Crystal record: Mg2Zr2Li (I4/mmm)

Mg2Zr2Li was derived from Mg2Zr2Zn (I4/mmm) by replacing Zn by Al, then replacing Al by Li.

We optimised the atoms and lattice with plane-wave r2SCAN in our DFT code, keeping the symmetry. For comparison we relaxed it with the hybrid HSE06 (our DFT code), PBEsol (our DFT code) and the machine-learned potential PET-OMat-S.

Computing times, on virtual CPUs of a shared AMD EPYC server
Method | k-points | One run
r2SCAN (our DFT code) | 13×13×13 | 57 s on 1 CPU
r2SCAN (VASP) | 13×13×13 | not given
PBEsol (our DFT code) | 13×13×13 | 52 s on 1 CPU
OFR2 (VASP) | 13×13×13 | not given
HSE06 (our DFT code) | 11×11×11 | 30 s on 12 CPUs
HSE12 (our DFT code) | 11×11×11 | 25 s on 12 CPUs
PET-OMat-S | n/a | under 1 s on 1 CPU
One run is the wall time to compute the 5-atom cell from scratch, at fixed geometry with those k-points, plus any analysis of its bands, orbitals and charges, which differs between methods.

HSE06 tends to make a metal's bands too wide and its moments too large, so a GGA is often nearer to measurement. The density of states is a broadened average over interpolated bands, and can be 20% or more from the value at the Fermi level itself.

The crystal is tetragonal (I4/mmm). Its primitive cell in POSCAR format:
Mg2Zr2Li
1.0
0 -3.1423 0
-3.1423 0 0
1.5711 -1.5711 -10.6739
Mg Li Zr
2 1 2
Direct
0.1982 0.8018 0.6036
0.8018 0.1982 0.3964
0 0 0
0.4059 0.5941 0.1882
0.5941 0.4059 0.8118

At 0 K, r2SCAN finds no imaginary vibration at the zone centre. In r2SCAN it is unstable against its elements.

Property | r2SCAN | HSE06 | PBEsol | PET-OMat-S
Formation energy (eV/atom) | 0.176 | 0.193 | 0.169 | 0.161
Volume per atom (Å³) | 21.08 | 20.88 | 20.47 | 21.03
Bulk modulus (GPa) | n/a | 58 | n/a | 54
Density of states at E_F (states/eV per atom) | 0.92 | 0.60 | 0.88 | n/a
Shear modulus (GPa) | n/a | 38 | n/a | 27
Debye temperature from elasticity (K) | n/a | 377 | n/a | 321
Highest phonon at Γ (cm⁻¹) | 394 | 435 | 394 | 405

It has no band gap in r2SCAN, and the states at the Fermi level are mainly Zr d. It has none in HSE06 or HSE12 either.